Crystal record: PtPdGe2 (P21)

This crystal was modelled from RuPdGe2 (P21; itself made from CoSi by substitution) by replacing Ru by Pt.

We optimised the atoms and lattice with plane-wave PBEsol in our DFT code, keeping the symmetry.

Computing times, on virtual CPUs of a shared Intel Xeon (Granite Rapids) server
Method | k-points | One run
PBEsol (our DFT code) | 8×8×8 | 3.7 min on 2 CPUs
r2SCAN (VASP) | 8×8×8 | not given
One run is the wall time to compute the 8-atom cell from scratch, at fixed geometry with those k-points, plus any analysis of its bands, orbitals and charges, which differs between methods.

The density of states is a broadened average over interpolated bands, and can be 20% or more from the value at the Fermi level itself.

data_PtPdGe2
_symmetry_space_group_name_H-M 'P21'
_symmetry_Int_Tables_number 4
_cell_length_a 5.044
_cell_length_b 4.881
_cell_length_c 5.153
_cell_angle_alpha 90
_cell_angle_beta 97.99
_cell_angle_gamma 90
loop_
_atom_site_label
_atom_site_fract_x
_atom_site_fract_y
_atom_site_fract_z
Ge1 0.0707 0.1609 0.3183
Ge2 0.5586 0.8361 0.1556
Pt1 0.5781 0.3467 0.3576
Pd1 0.0475 0.6563 0.1895

Property | PBEsol
Formation energy (eV/atom) | −0.360
Volume per atom (Å³) | 15.70
Density of states at E_F (states/eV per atom) | 0.30

It has no band gap in PBEsol. The machine-learned potential PET-OMat-S has no result, as it relaxes the crystal to another structure.